Orthorhombic TiMo3Se6Te2 from first principles

The starting structure is that of MoSe2 (P6_3/mmc), with 1/4 of the Mo replaced by Ti and 1/4 of the Se replaced by Te in one ordered arrangement.

The geometry is from r2SCAN+D3(BJ) (VASP, 450 eV cutoff) under symmetry constraints. Values from rev-vdW-DF2 (VASP) follow a separate relaxation.

Computing times, on virtual CPUs of a shared Intel Xeon server
Method | k-points | One run
r2SCAN+D3(BJ) (VASP) | 8×8×8 | 4.1 min on 12 CPUs
rev-vdW-DF2 (VASP) | 8×8×8 | 4.8 min on 8 CPUs
MGGAC (VASP) | 8×8×8 | 3.7 min on 8 CPUs
One run is the wall time to compute the 12-atom cell from scratch, at fixed geometry with those k-points, plus any analysis of its bands, orbitals and charges, which differs between methods.

The density of states is a broadened average over interpolated bands, and can be 20% or more from the value at the Fermi level itself.

Formation energy (eV/atom): r2SCAN+D3(BJ) gives −0.703, rev-vdW-DF2 gives −0.628
Volume per atom (Å³): r2SCAN+D3(BJ) gives 22.02, rev-vdW-DF2 gives 21.92
Density of states within 0.4 eV of E_F (states/eV per atom): r2SCAN+D3(BJ) gives 0.45, rev-vdW-DF2 gives 0.49

It has no band gap in r2SCAN+D3(BJ).

The crystal is orthorhombic, Imm2 (No. 44), with a = 3.391 Å, b = 26.336 Å, c = 5.918 Å. Its sites are Ti 2a (0, 0, 0.334); Se 4d (0, 0.4385, 0.670), 4d (0, 0.3106, 0.330), 4d (0, 0.0615, 0.675); Mo 4d (0, 0.2499, 0.662), 2b (0, 1/2, 0.336); Te 4d (0, 0.1791, 0.328).